Computed properties of Fe3Co2Ni5 (P3m1)

The starting structure is that of Ni (P6_3/mmc), with 3/10 of the Ni replaced by Fe and 1/5 of the Ni replaced by Co in one ordered arrangement.

PBEsol: plane-wave DFT (our DFT code), gave the structure
SevenNet-l3i5: machine-learned potential, relaxed for itself
r2SCAN: meta-GGA DFT (VASP), at the PBEsol geometry

Computing times, on virtual CPUs of a shared AMD EPYC server
Method | k-points | One run
PBEsol (our DFT code) | 14×14×2 | 1.9 min on 1 CPU
r2SCAN (VASP) | 14×14×2 | not given
MS-B86bl (VASP) | 14×14×2 | not given
HSE06 (our DFT code) | 13×13×2 | 1.9 min on 16 CPUs
SevenNet-l3i5 | n/a | under 1 s on 1 CPU
One run is the wall time to compute the 10-atom cell from scratch, at fixed geometry with those k-points, plus any analysis of its bands, orbitals and charges, which differs between methods.

The density of states is a broadened average over interpolated bands, and can be 20% or more from the value at the Fermi level itself. Bulk Fe3Co2Ni5 was computed with parallel spins. At its relaxed geometry under PBEsol, the lower of two antiparallel starts ends within 15 meV per magnetic atom, so the true order is left open. The k-mesh alone can make changes of about 3% in the density of states, so its trend here is hardly resolved.

The crystal is trigonal, P3m1 (No. 156), with a = 2.460 Å, c = 20.173 Å. Its sites are Fe 1a (0, 0, 0.4482), 1a (0, 0, 0.6499), 1a (0, 0, 0.8519); Co 1b (1/3, 2/3, 0.1500), 1b (1/3, 2/3, 0.5492); Ni 1a (0, 0, 0.0520), 1a (0, 0, 0.2480), 1b (1/3, 2/3, 0.3486), 1b (1/3, 2/3, 0.7510), 1b (1/3, 2/3, 0.9512).

At 0 K, PBEsol finds no imaginary vibration at the zone centre. In PBEsol it is unstable against its elements.

Property | Method and value
Formation energy (eV/atom) | PBEsol gives 0.025, SevenNet-l3i5 gives −0.027
Bulk modulus (GPa) | SevenNet-l3i5 gives 223
Density of states within 0.4 eV of E_F (states/eV per atom) | PBEsol gives 1.29, r2SCAN gives 0.93

The hybrid HSE06 in our DFT code disagrees on the density of states within 0.4 eV of E_F, giving 0.46 states/eV per atom. The force field EAM disagrees on the bulk modulus, giving 151 GPa.